Relaxed structures: SrV2O5

One point defect at a time was put into SrV2O5: O vacancy (next to 3 V); O vacancy (next to 1 V); V vacancy. The perfect cell has 32 atoms. Its lattice was held, and the atoms relaxed.

SrV2O5 (P21/m), spin-polarized, relaxed in r2SCAN (our DFT code):
{"group": "P2_1/m", "cell": {"a": 5.124, "b": 3.705, "c": 11.196, "beta": 90.01}, "sites": [["O", "2e", 0.0752, 0.75, 0.1167], ["O", "2e", 0.0753, 0.75, 0.3833], ["O", "2e", 0.4538, 0.25, 0.75], ["O", "2e", 0.4856, 0.75, 0.9264], ["O", "2e", 0.4856, 0.75, 0.5736], ["Sr", "2e", 0.1317, 0.75, 0.75], ["V", "2e", 0.3934, 0.75, 0.0955], ["V", "2e", 0.3934, 0.75, 0.4045]]}

SrV2O5 (P21/m), spin-polarized, relaxed in r2SCAN+D3(BJ)-ATM (our DFT code):
{"group": "P2_1/m", "cell": {"a": 5.047, "b": 3.704, "c": 11.177, "beta": 90.01}, "sites": [["O", "2e", 0.0663, 0.25, 0.8851], ["O", "2e", 0.0663, 0.25, 0.6149], ["O", "2e", 0.46, 0.75, 0.25], ["O", "2e", 0.4885, 0.25, 0.4262], ["O", "2e", 0.4885, 0.25, 0.0738], ["Sr", "2e", 0.1335, 0.25, 0.25], ["V", "2e", 0.3896, 0.25, 0.9052], ["V", "2e", 0.3896, 0.25, 0.5948]]}

SrV2O5 (started in P21/m), spin-polarized, relaxed in HSE06 (our DFT code):
{"group": "Pmmn", "origin": 2, "cell": {"a": 3.685, "b": 11.197, "c": 5.232}, "sites": [["O", "2b", 0.25, 0.75, 0.5568], ["O", "4e", 0.25, 0.0736, 0.4787], ["O", "4e", 0.25, 0.6195, 0.0927], ["Sr", "2a", 0.25, 0.25, 0.1292], ["V", "4e", 0.25, 0.5965, 0.4005]]}

A neutral O vacancy (next to 3 V) in SrV2O5 (P21/m), 32-atom cell, spin-polarized, relaxed in r2SCAN (our DFT code):
31
Lattice="-3.7045 0.0005 -5.1244 3.7045 0.0005 -5.1244 0 -11.1958 0.0012" pbc="T T T"
O 0.085 -5.634 -7.937
O 0.025 -9.206 -7.618
O 0 -1.981 -7.606
O -1.852 -11.19 -7.427
O 1.852 -11.187 -7.428
V 0.02 -3.89 -7.167
V 0.018 -7.361 -7.137
Sr -0.001 -11.183 -5.777
O 0.074 -7.073 -5.511
O 0.019 -4.11 -5.535
O 1.852 -9.711 -4.726
O -1.852 -9.607 -4.717
O -1.852 -1.457 -4.731
O 1.852 -1.487 -4.715
Sr -1.852 -5.584 -4.542
Sr 1.852 -5.613 -4.417
V 1.852 -9.462 -3.098
V -1.852 -9.449 -3.076
V -1.852 -1.717 -3.102
V 1.852 -1.736 -3.088
O -0.085 -5.635 -2.813
O -1.852 -3.613 -2.682
O 1.852 -7.582 -2.627
O 1.852 -3.654 -2.639
O -0.025 -9.207 -2.493
O 0 -1.982 -2.482
V -0.018 -7.361 -2.012
V -0.02 -3.89 -2.043
Sr 0.001 -11.183 -0.652
O -0.074 -7.073 -0.387
O -0.019 -4.111 -0.411

A neutral O vacancy (next to 3 V) in SrV2O5 (P21/m), 32-atom cell, spin-polarized, relaxed in PBEsol (VASP) (doubtful: it relaxed to a cell whose proportions differ from the given one's by over 8%):
31
Lattice="-3.6878 -0.0001 -5.0661 3.6878 -0.0001 -5.0661 0 -11.1788 -0.0002" pbc="T T T"
O 0.084 -5.632 -7.823
O 0.019 -9.194 -7.54
O 0.002 -1.988 -7.541
O 1.844 -11.158 -7.372
O -1.844 0 -7.356
V 0.016 -7.352 -7.069
V 0.018 -3.894 -7.091
Sr -0.001 -11.162 -5.693
O 0.087 -7.066 -5.434
O 0.012 -4.116 -5.447
O 1.844 -9.711 -4.708
O -1.844 -9.561 -4.669
O 1.844 -1.482 -4.693
O -1.844 -1.443 -4.698
Sr -1.844 -5.595 -4.501
Sr 1.844 -5.597 -4.382
V 1.844 -9.456 -3.063
V -1.844 -1.705 -3.056
V 1.844 -1.724 -3.05
V -1.844 -9.422 -3.018
O -0.084 -5.632 -2.757
O 1.844 -7.576 -2.602
O -1.844 -3.599 -2.629
O 1.844 -3.636 -2.593
O -0.019 -9.194 -2.474
O -0.002 -1.988 -2.475
V -0.016 -7.352 -2.003
V -0.018 -3.894 -2.025
Sr 0.001 -11.162 -0.627
O -0.087 -7.066 -0.368
O -0.012 -4.116 -0.38

A neutral O vacancy (next to 3 V) in SrV2O5 (P21/m), 32-atom cell, spin-polarized, relaxed in r2SCAN+D3(BJ)-ATM (our DFT code):
31
Lattice="-3.7044 -0.0003 -5.0469 3.7044 -0.0003 -5.0469 0 -11.1773 -0.0005" pbc="T T T"
O 0.086 -5.624 -7.786
O 0.025 -9.195 -7.518
O 0 -1.976 -7.504
O -1.852 -11.172 -7.346
O 1.852 -11.168 -7.35
V 0.021 -7.358 -7.013
V 0.021 -3.876 -7.039
Sr -0.001 -11.166 -5.7
O 0.077 -7.081 -5.386
O 0.019 -4.086 -5.406
O 1.852 -9.677 -4.7
O -1.852 -9.575 -4.691
O -1.852 -1.478 -4.705
O 1.852 -1.504 -4.687
Sr -1.852 -5.58 -4.465
Sr 1.852 -5.601 -4.34
V -1.852 -9.425 -3.05
V 1.852 -9.438 -3.07
V -1.852 -1.722 -3.074
V 1.852 -1.741 -3.058
O -0.086 -5.624 -2.74
O 1.852 -7.568 -2.572
O -1.852 -3.609 -2.627
O 1.852 -3.648 -2.582
O -0.025 -9.194 -2.471
O 0 -1.976 -2.457
V -0.021 -7.358 -1.966
V -0.021 -3.876 -1.992
Sr 0.001 -11.166 -0.653
O -0.019 -4.086 -0.359
O -0.077 -7.08 -0.339

A neutral O vacancy (next to 3 V) in SrV2O5 (P21/m), 32-atom cell, spin-polarized, relaxed in HSE06 (our DFT code):
31
Lattice="-3.6852 0 -5.2317 3.6852 0 -5.2317 0 -11.1965 0.0001" pbc="T T T"
O 0.08 -5.637 -8.158
O 0.026 -9.199 -7.75
O -0.002 -1.985 -7.735
O -1.843 -11.187 -7.54
O 1.843 0 -7.53
V 0.018 -3.9 -7.354
V 0.023 -7.344 -7.312
Sr -0.002 -11.182 -5.893
O 0.071 -7.047 -5.706
O 0.015 -4.146 -5.743
O -1.843 -9.652 -4.745
O 1.843 -9.737 -4.735
O 1.843 -1.453 -4.729
O -1.843 -1.424 -4.742
Sr -1.843 -5.581 -4.644
Sr 1.843 -5.625 -4.526
V -1.843 -9.469 -3.119
V 1.843 -9.466 -3.129
V -1.843 -1.707 -3.133
V 1.843 -1.726 -3.123
O -0.08 -5.637 -2.927
O -1.843 -3.614 -2.768
O 1.843 -7.581 -2.702
O 1.843 -3.656 -2.739
O -0.026 -9.199 -2.518
O 0.002 -1.985 -2.504
V -0.023 -7.344 -2.08
V -0.018 -3.9 -2.122
Sr 0.002 -11.181 -0.661
O -0.071 -7.047 -0.474
O -0.015 -4.146 -0.511

A neutral O vacancy (next to 1 V) in SrV2O5 (P21/m), 32-atom cell, spin-polarized, relaxed in r2SCAN (our DFT code):
31
Lattice="-3.7045 0.0005 -5.1244 3.7045 0.0005 -5.1244 0 -11.1958 0.0012" pbc="T T T"
O -0.027 -5.623 -7.943
O 0.005 -9.218 -7.641
O -0.061 -1.969 -7.545
O -1.852 -11.192 -7.419
O 1.852 -11.097 -7.417
V -0.013 -3.891 -7.165
V -0.002 -7.333 -7.147
Sr 0.023 -11.122 -5.798
O 0.005 -7.108 -5.514
O -0.048 -4.116 -5.533
O -1.852 -9.728 -4.787
O 1.852 -1.437 -4.769
O 1.852 -9.676 -4.736
Sr 1.852 -5.602 -4.487
Sr -1.852 -5.622 -4.443
V 1.852 -9.467 -3.101
V -1.852 -9.445 -3.149
V 1.852 -1.731 -3.13
O 0.027 -5.624 -2.818
V -1.852 -1.743 -2.797
O -1.852 -3.72 -2.654
O 1.852 -3.644 -2.72
O -1.852 -7.565 -2.646
O 1.852 -7.588 -2.622
O -0.005 -9.219 -2.516
O 0.061 -1.969 -2.42
V 0.002 -7.334 -2.023
V 0.013 -3.892 -2.04
Sr -0.023 -11.123 -0.674
O -0.005 -7.109 -0.39
O 0.048 -4.117 -0.408

A neutral O vacancy (next to 1 V) in SrV2O5 (P21/m), 32-atom cell, spin-polarized, relaxed in PBEsol (VASP) (doubtful: it relaxed to a cell whose proportions differ from the given one's by over 8%):
31
Lattice="-3.6878 -0.0001 -5.0661 3.6878 -0.0001 -5.0661 0 -11.1788 -0.0002" pbc="T T T"
O -0.031 -5.615 -7.831
O 0.008 -9.196 -7.586
O -1.844 -11.174 -7.363
O 1.844 -11.096 -7.373
O -0.067 -1.961 -7.441
V 0 -7.318 -7.07
V -0.012 -3.889 -7.088
Sr 0.031 -11.1 -5.733
O 0.01 -7.096 -5.423
O -0.055 -4.112 -5.442
O -1.844 -9.718 -4.779
O 1.844 -9.657 -4.72
O 1.844 -1.425 -4.742
Sr 1.844 -5.588 -4.456
Sr -1.844 -5.623 -4.407
V 1.844 -9.458 -3.07
V -1.844 -9.439 -3.126
V 1.844 -1.722 -3.091
O 0.031 -5.615 -2.765
O 1.844 -3.629 -2.683
V -1.844 -1.765 -2.721
O -1.844 -7.562 -2.603
O 1.844 -7.589 -2.565
O -1.844 -3.719 -2.616
O -0.008 -9.196 -2.519
O 0.067 -1.961 -2.375
V 0 -7.318 -2.004
V 0.012 -3.889 -2.022
Sr -0.031 -11.1 -0.667
O -0.01 -7.096 -0.357
O 0.055 -4.112 -0.376

A neutral O vacancy (next to 1 V) in SrV2O5 (P21/m), 32-atom cell, spin-polarized, relaxed in r2SCAN+D3(BJ)-ATM (our DFT code):
31
Lattice="-3.7044 -0.0003 -5.0469 3.7044 -0.0003 -5.0469 0 -11.1773 -0.0005" pbc="T T T"
O -0.028 -5.615 -7.793
O 0.005 -9.206 -7.54
O -0.06 -1.966 -7.453
O 1.852 -11.083 -7.346
O -1.852 -0.004 -7.339
V -0.003 -7.33 -7.02
V -0.013 -3.878 -7.038
Sr 0.02 -11.114 -5.72
O 0.003 -7.115 -5.387
O -0.049 -4.085 -5.404
O -1.852 -9.681 -4.765
O 1.852 -9.649 -4.708
O 1.852 -1.459 -4.75
Sr -1.852 -5.612 -4.368
Sr 1.852 -5.594 -4.413
V -1.852 -9.419 -3.125
V 1.852 -9.446 -3.073
V 1.852 -1.739 -3.109
V -1.852 -1.747 -2.785
O 0.028 -5.614 -2.746
O 1.852 -3.641 -2.665
O 1.852 -7.575 -2.573
O -1.852 -7.55 -2.588
O -1.852 -3.718 -2.595
O -0.005 -9.206 -2.493
O 0.06 -1.966 -2.406
V 0.003 -7.33 -1.974
V 0.013 -3.878 -1.991
Sr -0.02 -11.114 -0.674
O 0.049 -4.084 -0.357
O -0.003 -7.114 -0.34

A neutral O vacancy (next to 1 V) in SrV2O5 (P21/m), 32-atom cell, spin-polarized, relaxed in HSE06 (our DFT code):
31
Lattice="-3.6852 0 -5.2317 3.6852 0 -5.2317 0 -11.1965 0.0001" pbc="T T T"
O -0.024 -5.625 -8.165
O 0.005 -9.215 -7.769
O -0.078 -1.973 -7.669
O -1.843 -11.183 -7.523
O 1.843 -11.076 -7.492
V -0.016 -3.902 -7.353
V -0.002 -7.32 -7.334
Sr 0.025 -11.114 -5.907
O 0.006 -7.075 -5.721
O -0.049 -4.156 -5.742
O -1.843 -9.814 -4.782
O 1.843 -1.4 -4.769
O 1.843 -9.705 -4.75
Sr 1.843 -5.6 -4.592
Sr -1.843 -5.614 -4.547
V -1.843 -9.462 -3.17
V 1.843 -1.719 -3.154
V 1.843 -9.474 -3.134
O 0.024 -5.625 -2.933
O 1.843 -3.649 -2.819
V -1.843 -1.725 -2.775
O -1.843 -7.569 -2.743
O 1.843 -7.587 -2.709
O -1.843 -3.715 -2.737
O -0.005 -9.215 -2.537
O 0.078 -1.973 -2.437
V 0.002 -7.32 -2.103
V 0.016 -3.902 -2.122
Sr -0.025 -11.114 -0.676
O -0.006 -7.075 -0.489
O 0.049 -4.156 -0.51
